Relaxed structures: Th2N2BrCl

Biaxial strain was applied to Th2N2BrCl in the (001) plane. Positive strain is tensile. Indices refer to the conventional cell of the ordered crystal (P21/m). On the tetragonal axes of the simpler crystal in which Cl and Br aren't told apart, (001) is of the type {100}. The atoms and the rest of the lattice relaxed, so that the only stress is the imposed one.

Th2N2BrCl (P21/m), relaxed in PBEsol:
{"group": "P2_1/m", "cell": {"a": 7.157, "b": 4.056, "c": 8.119, "beta": 90.31}, "sites": [["Br", "2e", 0.3794, 0.75, 0.1306], ["Cl", "2e", 0.3674, 0.75, 0.6194], ["N", "2e", 0.0014, 0.75, 0.3757], ["N", "2e", 0.0015, 0.25, 0.1258], ["Th", "2e", 0.158, 0.25, 0.8734], ["Th", "2e", 0.1631, 0.25, 0.3785]]}

Th2N2BrCl (P21/m), relaxed in r2SCAN+rVV10:
{"group": "P2_1/m", "cell": {"a": 7.226, "b": 4.087, "c": 8.181, "beta": 90.29}, "sites": [["Br", "2e", 0.3793, 0.75, 0.1313], ["Cl", "2e", 0.367, 0.75, 0.6188], ["N", "2e", 0.001, 0.75, 0.3757], ["N", "2e", 0.0012, 0.25, 0.1258], ["Th", "2e", 0.1568, 0.25, 0.8734], ["Th", "2e", 0.1616, 0.25, 0.3785]]}

Th2N2BrCl (P21/m), -3% biaxial strain in the (001) plane, relaxed in r2SCAN:
{"group": "P2_1/m", "cell": {"a": 7.135, "b": 3.972, "c": 8.36, "beta": 90.28}, "sites": [["Br", "2e", 0.3808, 0.75, 0.1313], ["Cl", "2e", 0.3697, 0.75, 0.6184], ["N", "2e", 0.0017, 0.25, 0.6242], ["N", "2e", 0.0042, 0.25, 0.1259], ["Th", "2e", 0.1584, 0.25, 0.8729], ["Th", "2e", 0.1644, 0.25, 0.379]]}

Th2N2BrCl (P21/m), -3% biaxial strain in the (001) plane, relaxed in PBEsol:
{"group": "P2_1/m", "cell": {"a": 6.944, "b": 3.935, "c": 8.287, "beta": 90.29}, "sites": [["Br", "2e", 0.3808, 0.75, 0.1299], ["Cl", "2e", 0.373, 0.75, 0.6197], ["N", "2e", 0.0022, 0.25, 0.6239], ["N", "2e", 0.0058, 0.25, 0.1261], ["Th", "2e", 0.1615, 0.25, 0.8728], ["Th", "2e", 0.1686, 0.25, 0.3791]]}

Th2N2BrCl (P21/m), -3% biaxial strain in the (001) plane, relaxed in r2SCAN+rVV10:
{"group": "P2_1/m", "cell": {"a": 7.008, "b": 3.965, "c": 8.358, "beta": 90.27}, "sites": [["Br", "2e", 0.381, 0.75, 0.1306], ["Cl", "2e", 0.3724, 0.75, 0.6191], ["N", "2e", 0.0018, 0.25, 0.624], ["N", "2e", 0.0047, 0.25, 0.1261], ["Th", "2e", 0.1603, 0.25, 0.8727], ["Th", "2e", 0.1671, 0.25, 0.3791]]}

Th2N2BrCl (P21/m), -1.5% biaxial strain in the (001) plane, relaxed in r2SCAN:
{"group": "P2_1/m", "cell": {"a": 7.245, "b": 4.033, "c": 8.273, "beta": 90.29}, "sites": [["Br", "2e", 0.3795, 0.75, 0.1316], ["Cl", "2e", 0.3663, 0.75, 0.6182], ["N", "2e", 0.0003, 0.25, 0.6244], ["N", "2e", 0.0024, 0.25, 0.1257], ["Th", "2e", 0.1565, 0.25, 0.8732], ["Th", "2e", 0.1614, 0.25, 0.3786]]}

Th2N2BrCl (P21/m), -1.5% biaxial strain in the (001) plane, relaxed in PBEsol:
{"group": "P2_1/m", "cell": {"a": 7.051, "b": 3.996, "c": 8.199, "beta": 90.3}, "sites": [["Br", "2e", 0.3803, 0.75, 0.1303], ["Cl", "2e", 0.3705, 0.75, 0.6195], ["N", "2e", 0.0002, 0.25, 0.6241], ["N", "2e", 0.0036, 0.25, 0.126], ["Th", "2e", 0.1598, 0.25, 0.8731], ["Th", "2e", 0.1659, 0.25, 0.3788]]}

Th2N2BrCl (P21/m), -1.5% biaxial strain in the (001) plane, relaxed in r2SCAN+rVV10:
{"group": "P2_1/m", "cell": {"a": 7.117, "b": 4.026, "c": 8.266, "beta": 90.28}, "sites": [["Br", "2e", 0.3804, 0.75, 0.131], ["Cl", "2e", 0.37, 0.75, 0.6189], ["N", "2e", 0.0003, 0.25, 0.6241], ["N", "2e", 0.0028, 0.25, 0.1259], ["Th", "2e", 0.1586, 0.25, 0.873], ["Th", "2e", 0.1644, 0.25, 0.3788]]}

Th2N2BrCl (P21/m), +1.5% biaxial strain in the (001) plane, relaxed in r2SCAN:
{"group": "P2_1/m", "cell": {"a": 7.466, "b": 4.156, "c": 8.122, "beta": 90.28}, "sites": [["Br", "2e", 0.3754, 0.75, 0.1319], ["Cl", "2e", 0.3581, 0.75, 0.6187], ["N", "2e", 0.0004, 0.75, 0.8747], ["N", "2e", 0.0016, 0.75, 0.3752], ["Th", "2e", 0.1525, 0.25, 0.8738], ["Th", "2e", 0.1553, 0.25, 0.3779]]}

Th2N2BrCl (P21/m), +1.5% biaxial strain in the (001) plane, relaxed in PBEsol:
{"group": "P2_1/m", "cell": {"a": 7.266, "b": 4.118, "c": 8.044, "beta": 90.31}, "sites": [["Br", "2e", 0.3778, 0.75, 0.1309], ["Cl", "2e", 0.3635, 0.75, 0.6195], ["N", "2e", 0.0003, 0.75, 0.8744], ["N", "2e", 0.0027, 0.75, 0.3755], ["Th", "2e", 0.1561, 0.25, 0.8737], ["Th", "2e", 0.16, 0.25, 0.3782]]}

Th2N2BrCl (P21/m), +1.5% biaxial strain in the (001) plane, relaxed in r2SCAN+rVV10:
{"group": "P2_1/m", "cell": {"a": 7.333, "b": 4.148, "c": 8.105, "beta": 90.29}, "sites": [["Br", "2e", 0.3778, 0.75, 0.1315], ["Cl", "2e", 0.3634, 0.75, 0.6189], ["N", "2e", 0.0003, 0.75, 0.8744], ["N", "2e", 0.002, 0.75, 0.3755], ["Th", "2e", 0.155, 0.25, 0.8737], ["Th", "2e", 0.1588, 0.25, 0.3782]]}

Th2N2BrCl (P21/m), +3% biaxial strain in the (001) plane, relaxed in r2SCAN:
{"group": "P2_1/m", "cell": {"a": 7.576, "b": 4.218, "c": 8.06, "beta": 90.29}, "sites": [["Br", "2e", 0.3726, 0.75, 0.132], ["Cl", "2e", 0.3534, 0.75, 0.6193], ["N", "2e", 0.0013, 0.75, 0.8749], ["N", "2e", 0.0022, 0.75, 0.375], ["Th", "2e", 0.1504, 0.25, 0.8742], ["Th", "2e", 0.1522, 0.25, 0.3776]]}

Th2N2BrCl (P21/m), +3% biaxial strain in the (001) plane, relaxed in PBEsol:
{"group": "P2_1/m", "cell": {"a": 7.373, "b": 4.179, "c": 7.979, "beta": 90.31}, "sites": [["Br", "2e", 0.3757, 0.75, 0.1311], ["Cl", "2e", 0.359, 0.75, 0.6198], ["N", "2e", 0.0017, 0.75, 0.8746], ["N", "2e", 0.0036, 0.75, 0.3753], ["Th", "2e", 0.1541, 0.25, 0.874], ["Th", "2e", 0.157, 0.25, 0.3779]]}

Th2N2BrCl (P21/m), +3% biaxial strain in the (001) plane, relaxed in r2SCAN+rVV10:
{"group": "P2_1/m", "cell": {"a": 7.442, "b": 4.21, "c": 8.037, "beta": 90.3}, "sites": [["Br", "2e", 0.3758, 0.75, 0.1316], ["Cl", "2e", 0.3594, 0.75, 0.6192], ["N", "2e", 0.0014, 0.75, 0.8746], ["N", "2e", 0.0027, 0.75, 0.3753], ["Th", "2e", 0.1531, 0.25, 0.874], ["Th", "2e", 0.1559, 0.25, 0.3779]]}

Th2N2BrCl (P21/m), +3% biaxial strain in the (001) plane, other dimensions held, relaxed in r2SCAN:
{"group": "P2_1/m", "cell": {"a": 7.576, "b": 4.218, "c": 8.196, "beta": 90.25}, "sites": [["Br", "2e", 0.372, 0.75, 0.1325], ["Cl", "2e", 0.3517, 0.75, 0.6183], ["N", "2e", 0.0005, 0.75, 0.875], ["N", "2e", 0.0011, 0.75, 0.3749], ["Th", "2e", 0.1486, 0.25, 0.874], ["Th", "2e", 0.1506, 0.25, 0.3776]]}

Th2N2BrCl (P21/m), +3% biaxial strain in the (001) plane, other dimensions held, relaxed in PBEsol:
{"group": "P2_1/m", "cell": {"a": 7.373, "b": 4.179, "c": 8.115, "beta": 90.3}, "sites": [["Br", "2e", 0.3753, 0.75, 0.1316], ["Cl", "2e", 0.3575, 0.75, 0.6188], ["N", "2e", 0.0006, 0.75, 0.8747], ["N", "2e", 0.0022, 0.75, 0.3752], ["Th", "2e", 0.1524, 0.25, 0.874], ["Th", "2e", 0.1552, 0.25, 0.378]]}

Th2N2BrCl (P21/m), +3% biaxial strain in the (001) plane, other dimensions held, relaxed in r2SCAN+rVV10:
{"group": "P2_1/m", "cell": {"a": 7.442, "b": 4.21, "c": 8.181, "beta": 90.31}, "sites": [["Br", "2e", 0.3754, 0.75, 0.1322], ["Cl", "2e", 0.3579, 0.75, 0.6182], ["N", "2e", 0.0004, 0.75, 0.8747], ["N", "2e", 0.0014, 0.75, 0.3752], ["Th", "2e", 0.1513, 0.25, 0.8739], ["Th", "2e", 0.1541, 0.25, 0.378]]}
